Relaxed structures: Ti3Au5

The amount of Nb in Ti3Au5 was varied, by putting it in place of one Ti atom (next to 10 Au) in cells of 32 and 16 atoms. In each cell the atoms and the lattice relaxed.

Ti3Au5 (P4/mmm), spin-polarized, relaxed in optPBE-vdW (VASP) (doubtful):
{"group": "P4/mmm", "cell": {"a": 3.456, "c": 11.689}, "sites": [["Au", "1b", 0, 0, 0.5], ["Au", "2g", 0, 0, 0.2521], ["Au", "2h", 0.5, 0.5, 0.121], ["Ti", "1a", 0, 0, 0], ["Ti", "2h", 0.5, 0.5, 0.3705]]}

Ti3Au5 (P4/mmm), spin-polarized, relaxed in HSE06 (our DFT code):
{"group": "P4/mmm", "cell": {"a": 3.424, "c": 11.598}, "sites": [["Au", "1b", 0, 0, 0.5], ["Au", "2g", 0, 0, 0.2514], ["Au", "2h", 0.5, 0.5, 0.1216], ["Ti", "1a", 0, 0, 0], ["Ti", "2h", 0.5, 0.5, 0.372]]}

Nb substituting for Ti (next to 10 Au) in Ti3Au5 (P4/mmm), 8.33% Nb, spin-polarized, relaxed in r2SCAN (our DFT code):
{"group": "I4/mmm", "cell": {"a": 6.877, "c": 23.056}, "sites": [["Au", "4d", 0, 0.5, 0.25], ["Au", "4e", 0, 0, 0.1254], ["Au", "4e", 0, 0, 0.2496], ["Au", "4e", 0, 0, 0.3735], ["Au", "8g", 0, 0.5, 0.126], ["Au", "16m", 0.2475, 0.2475, 0.4387], ["Nb", "2a", 0, 0, 0], ["Ti", "2b", 0, 0, 0.5], ["Ti", "4c", 0, 0.5, 0], ["Ti", "16m", 0.2499, 0.2499, 0.1866]]}

Nb substituting for Ti (next to 10 Au) in Ti3Au5 (P4/mmm), 8.33% Nb, spin-polarized, relaxed in PBEsol (our DFT code):
{"group": "I4/mmm", "cell": {"a": 6.807, "c": 22.911}, "sites": [["Au", "4d", 0, 0.5, 0.25], ["Au", "4e", 0, 0, 0.1251], ["Au", "4e", 0, 0, 0.2497], ["Au", "4e", 0, 0, 0.3738], ["Au", "8g", 0, 0.5, 0.1256], ["Au", "16m", 0.2472, 0.2472, 0.4387], ["Nb", "2a", 0, 0, 0], ["Ti", "2b", 0, 0, 0.5], ["Ti", "4c", 0, 0.5, 0], ["Ti", "16m", 0.2499, 0.2499, 0.3147]]}

Nb substituting for Ti (next to 10 Au) in Ti3Au5 (P4/mmm), 8.33% Nb, spin-polarized, relaxed in optPBE-vdW (VASP) (doubtful):
{"group": "I4/mmm", "cell": {"a": 6.937, "c": 23.3}, "sites": [["Au", "4d", 0, 0.5, 0.25], ["Au", "4e", 0, 0, 0.1258], ["Au", "4e", 0, 0, 0.2496], ["Au", "4e", 0, 0, 0.373], ["Au", "8g", 0, 0.5, 0.1264], ["Au", "16m", 0.2473, 0.2473, 0.4389], ["Nb", "2a", 0, 0, 0], ["Ti", "2b", 0, 0, 0.5], ["Ti", "4c", 0, 0.5, 0], ["Ti", "16m", 0.25, 0.25, 0.1863]]}

Nb substituting for Ti (next to 10 Au) in Ti3Au5 (P4/mmm), 16.7% Nb, spin-polarized, relaxed in r2SCAN (our DFT code):
{"group": "I4/mmm", "cell": {"a": 4.872, "c": 23.067}, "sites": [["Au", "4e", 0, 0, 0.126], ["Au", "4e", 0, 0, 0.2494], ["Au", "4e", 0, 0, 0.3735], ["Au", "8g", 0, 0.5, 0.0618], ["Nb", "2a", 0, 0, 0], ["Ti", "2b", 0, 0, 0.5], ["Ti", "8g", 0, 0.5, 0.187]]}

Nb substituting for Ti (next to 10 Au) in Ti3Au5 (P4/mmm), 16.7% Nb, spin-polarized, relaxed in HSE06 (our DFT code):
{"group": "I4/mmm", "cell": {"a": 4.861, "c": 23.246}, "sites": [["Au", "4e", 0, 0, 0.1254], ["Au", "4e", 0, 0, 0.2492], ["Au", "4e", 0, 0, 0.3738], ["Au", "8g", 0, 0.5, 0.0619], ["Nb", "2a", 0, 0, 0], ["Ti", "2b", 0, 0, 0.5], ["Ti", "8g", 0, 0.5, 0.1865]]}
